Relaxed structures: GdScGe

Films of GdScGe with (100) faces were cut to different thicknesses. Each has the bulk's composition, and bare surfaces. The in-plane lattice was held at the bulk's, and all atoms relaxed.

GdScGe (I4/mmm), spin-polarized, relaxed in PBEsol:
{"group": "I4/mmm", "cell": {"a": 4.193, "c": 15.548}, "sites": [["Gd", "4e", 0, 0, 0.1778], ["Ge", "4e", 0, 0, 0.3741], ["Sc", "4c", 0, 0.5, 0]]}

The (100) surface of GdScGe (I4/mmm), 4.2 Å film, spin-polarized, relaxed in PBEsol:
12
Lattice="15.5481 0 0 0 4.1931 0 0 0 15.0966" pbc="T T F"
Sc 7.774 0 6.099
Gd 4.834 2.097 6.396
Gd 10.714 2.097 6.396
Sc 0 0 6.71
Ge 1.892 2.097 7.078
Ge 13.656 2.097 7.078
Ge 5.882 0 8.019
Ge 9.666 0 8.019
Sc 7.774 2.097 8.386
Gd 2.94 0 8.701
Gd 12.608 0 8.701
Sc 0 2.097 8.998

The (100) surface of GdScGe (I4/mmm), 6.3 Å film, spin-polarized, relaxed in PBEsol:
18
Lattice="15.5481 0 0 0 4.1931 0 0 0 17.1933" pbc="T T F"
Sc 0 0 6.146
Sc 7.774 0 6.502
Ge 1.89 2.097 6.583
Gd 4.891 2.097 6.643
Gd 10.657 2.097 6.643
Ge 13.658 2.097 6.583
Gd 2.656 0 8.597
Ge 5.811 0 8.597
Ge 9.737 0 8.597
Gd 12.892 0 8.597
Sc 0 2.097 8.597
Sc 7.774 2.097 8.597
Gd 4.891 2.097 10.55
Gd 10.657 2.097 10.55
Ge 1.89 2.097 10.61
Ge 13.658 2.097 10.61
Sc 7.774 0 10.691
Sc 0 0 11.048
